Relaxed structures: Fe3Si

In Fe3Si, every Si atom was replaced by Ga or Pb. Each began in the structure of Fe3Si, and the atoms and the lattice relaxed within its symmetry.

Fe3Pb (Fm-3m), spin-polarized, unstable to distortion according to a learned potential, relaxed in PBEsol (VASP):
{"group": "Fm-3m", "cell": {"a": 6.034}, "sites": [["Fe", "4b", 0, 0, 0.5], ["Fe", "8c", 0.25, 0.25, 0.25], ["Pb", "4a", 0, 0, 0]]}
